Computed properties of TlPbBr3 (R-3c)

This crystal was derived from CsPbBr3 (Pnma) by replacing Cs by Tl, then relaxing it anew from a structure of space group R-3c.

How was it computed?
Structure relaxed by r2SCAN in the program VASP. Relaxed separately: the hybrid HSE06 (VASP) and PBEsol (GPAW).

Computing times, on virtual CPUs of a shared Intel Xeon server
Method | k-points | One run
r2SCAN (VASP) | 4×4×4 | not given
r2SCAN (GPAW) | 4×4×4 | 4.2 min on 8 CPUs
PBEsol (GPAW) | 4×4×4 | 4.7 min on 2 CPUs
LAK (VASP) | 4×4×4 | not given
TASK (GPAW) | 4×4×4 | 8.9 min on 6 CPUs
HSE06 (VASP) | 2×2×2 | not given
N12-SX (VASP) | 2×2×2 | not given
One run is the wall time to compute the 10-atom cell from scratch, at fixed geometry with those k-points, plus any analysis of its bands, orbitals and charges, which differs between methods. Semilocal runs correct the energies, forces and stresses of HSE06 (VASP) and N12-SX (VASP) for a coarse k-mesh, and a single run's time leaves them out.

A machine-learned potential finds that this structure, once disturbed, distorts and gains at least 20 meV per atom. Spin-orbit coupling is left out of the properties listed below, though the crystal holds Pb and Tl. The formation energy's elemental references include the Br2 molecule. The HSE06 k-mesh is coarse, which can put its gap about 0.05 eV off.

Where are the atoms?
The crystal is trigonal (R-3c). Its primitive cell in fractional coordinates:
a, b, c = 7.992, 7.992, 7.992 Å; α, β, γ = 62.32°, 62.32°, 62.32°
Br 0.645 0.855 0.25
Br 0.355 0.1451 0.75
Br 0.25 0.645 0.855
Br 0.75 0.355 0.1451
Br 0.855 0.25 0.645
Br 0.1451 0.75 0.355
Tl 0.25 0.25 0.25
Tl 0.75 0.75 0.75
Pb 0 0 0
Pb 0.5 0.5 0.5

Tl has 3 Br at 3.27 Å; Pb has 6 Br at 3.00 Å.

What does the calculation predict?
Property | r2SCAN | HSE06 | PBEsol
Band gap (eV) | 2.74 | 3.07 | 2.19
Formation energy (eV/atom) | −1.120 | −1.015 | −0.942
Volume per atom (Å³) | 37.96 | 38.96 | 36.39
Harmonic-mean electron mass (m_e) | 0.655 | n/a | 0.694
Harmonic-mean hole mass (m_e) | 0.33 | n/a | 0.29

In r2SCAN the gap is direct; the valence edge is mainly Br p and Pb s; the conduction edge is mainly Pb p.

What is known of its stability?
At 0 K, the machine-learned potential PET-OMAD-S finds it unstable, with imaginary vibration at the zone centre (down to 37i cm⁻¹). In r2SCAN another structure, of space group Pnma, lies 41 meV/atom lower.